Relaxed structures: Cd2HgTe3

In Cd2HgTe3, every Te atom was replaced by S or Se. Each began in the structure of Cd2HgTe3, and the atoms and the lattice relaxed within its symmetry.

Cd2HgTe3 (P-4m2), relaxed in r2SCAN:
{"group": "P-4m2", "cell": {"a": 4.646, "c": 19.647}, "sites": [["Cd", "1a", 0, 0, 0], ["Cd", "1c", 0.5, 0.5, 0.5], ["Cd", "2e", 0, 0, 0.3335], ["Hg", "2f", 0.5, 0.5, 0.1668], ["Te", "2g", 0, 0.5, 0.2505], ["Te", "2g", 0, 0.5, 0.5832], ["Te", "2g", 0, 0.5, 0.917]]}

Cd2HgTe3 (P-4m2), relaxed in PBEsol:
{"group": "P-4m2", "cell": {"a": 4.6, "c": 19.438}, "sites": [["Cd", "1a", 0, 0, 0], ["Cd", "1c", 0.5, 0.5, 0.5], ["Cd", "2e", 0, 0, 0.3336], ["Hg", "2f", 0.5, 0.5, 0.1668], ["Te", "2g", 0, 0.5, 0.2506], ["Te", "2g", 0, 0.5, 0.5832], ["Te", "2g", 0, 0.5, 0.917]]}

Cd2HgS3 (P-4m2), relaxed in r2SCAN:
{"group": "P-4m2", "cell": {"a": 4.173, "c": 17.644}, "sites": [["Cd", "1a", 0, 0, 0], ["Cd", "1c", 0.5, 0.5, 0.5], ["Cd", "2e", 0, 0, 0.3344], ["Hg", "2f", 0.5, 0.5, 0.1672], ["S", "2g", 0, 0.5, 0.2519], ["S", "2g", 0, 0.5, 0.5828], ["S", "2g", 0, 0.5, 0.9175]]}

Cd2HgS3 (P-4m2), relaxed in PBEsol:
{"group": "P-4m2", "cell": {"a": 4.135, "c": 17.486}, "sites": [["Cd", "1a", 0, 0, 0], ["Cd", "1c", 0.5, 0.5, 0.5], ["Cd", "2e", 0, 0, 0.3344], ["Hg", "2f", 0.5, 0.5, 0.1672], ["S", "2g", 0, 0.5, 0.2519], ["S", "2g", 0, 0.5, 0.5828], ["S", "2g", 0, 0.5, 0.9174]]}

Cd2HgSe3 (P-4m2), relaxed in r2SCAN:
{"group": "P-4m2", "cell": {"a": 4.353, "c": 18.413}, "sites": [["Cd", "1a", 0, 0, 0], ["Cd", "1c", 0.5, 0.5, 0.5], ["Cd", "2e", 0, 0, 0.3343], ["Hg", "2f", 0.5, 0.5, 0.1672], ["Se", "2g", 0, 0.5, 0.2518], ["Se", "2g", 0, 0.5, 0.5828], ["Se", "2g", 0, 0.5, 0.9174]]}

Cd2HgSe3 (P-4m2), relaxed in PBEsol:
{"group": "P-4m2", "cell": {"a": 4.316, "c": 18.271}, "sites": [["Cd", "1a", 0, 0, 0], ["Cd", "1c", 0.5, 0.5, 0.5], ["Cd", "2e", 0, 0, 0.3344], ["Hg", "2f", 0.5, 0.5, 0.1672], ["Se", "2g", 0, 0.5, 0.2517], ["Se", "2g", 0, 0.5, 0.5828], ["Se", "2g", 0, 0.5, 0.9173]]}
